Relaxed structures: TiTaRe2Mo2

Hydrostatic pressure was applied to TiTaRe2Mo2. The atoms and the lattice relaxed at each pressure.

TiTaRe2Mo2 (Imm2), relaxed in r2SCAN (VASP):
{"group": "Imm2", "cell": {"a": 5.164, "b": 5.242, "c": 7.335}, "sites": [["Mo", "4c", 0.25, 0, 0.3748], ["Re", "4d", 0, 0.2501, 0.6249], ["Ta", "2b", 0, 0.5, 0.2538], ["Ti", "2a", 0, 0, 0.9969]]}

TiTaRe2Mo2 (Imm2), relaxed in PBEsol (VASP):
{"group": "Imm2", "cell": {"a": 5.129, "b": 5.207, "c": 7.306}, "sites": [["Mo", "4c", 0.25, 0.5, 0.8748], ["Re", "4d", 0, 0.2501, 0.6249], ["Ta", "2b", 0, 0.5, 0.2538], ["Ti", "2a", 0, 0, 0.9968]]}

TiTaRe2Mo2 (Imm2), at 5 GPa, relaxed in r2SCAN (VASP):
{"group": "Imm2", "cell": {"a": 5.127, "b": 5.212, "c": 7.294}, "sites": [["Mo", "4c", 0.25, 0.5, 0.8748], ["Re", "4d", 0, 0.2501, 0.6249], ["Ta", "2b", 0, 0.5, 0.2536], ["Ti", "2a", 0, 0, 0.997]]}

TiTaRe2Mo2 (Imm2), at 5 GPa, relaxed in PBEsol (VASP):
{"group": "Imm2", "cell": {"a": 5.093, "b": 5.178, "c": 7.266}, "sites": [["Mo", "4c", 0.25, 0.5, 0.1252], ["Re", "4d", 0, 0.2501, 0.3751], ["Ta", "2b", 0, 0.5, 0.7464], ["Ti", "2a", 0, 0, 0.003]]}

TiTaRe2Mo2 (Imm2), at 10 GPa, relaxed in r2SCAN (VASP):
{"group": "Imm2", "cell": {"a": 5.094, "b": 5.184, "c": 7.256}, "sites": [["Mo", "4c", 0.25, 0, 0.1252], ["Re", "4d", 0, 0.2498, 0.3751], ["Ta", "2a", 0, 0, 0.7465], ["Ti", "2b", 0, 0.5, 0.0029]]}

TiTaRe2Mo2 (Imm2), at 10 GPa, relaxed in PBEsol (VASP):
{"group": "Imm2", "cell": {"a": 5.061, "b": 5.151, "c": 7.228}, "sites": [["Mo", "4c", 0.2499, 0, 0.1252], ["Re", "4d", 0, 0.2499, 0.3751], ["Ta", "2a", 0, 0, 0.7465], ["Ti", "2b", 0, 0.5, 0.0029]]}

TiTaRe2Mo2 (Imm2), at 20 GPa, relaxed in r2SCAN (VASP):
{"group": "Imm2", "cell": {"a": 5.033, "b": 5.133, "c": 7.189}, "sites": [["Mo", "4c", 0.2499, 0.5, 0.1252], ["Re", "4d", 0, 0.2502, 0.3751], ["Ta", "2b", 0, 0.5, 0.7467], ["Ti", "2a", 0, 0, 0.0027]]}

TiTaRe2Mo2 (Imm2), at 20 GPa, relaxed in PBEsol (VASP):
{"group": "Imm2", "cell": {"a": 5.001, "b": 5.101, "c": 7.162}, "sites": [["Mo", "4c", 0.2499, 0.5, 0.1252], ["Re", "4d", 0, 0.2502, 0.3751], ["Ta", "2b", 0, 0.5, 0.7466], ["Ti", "2a", 0, 0, 0.0028]]}
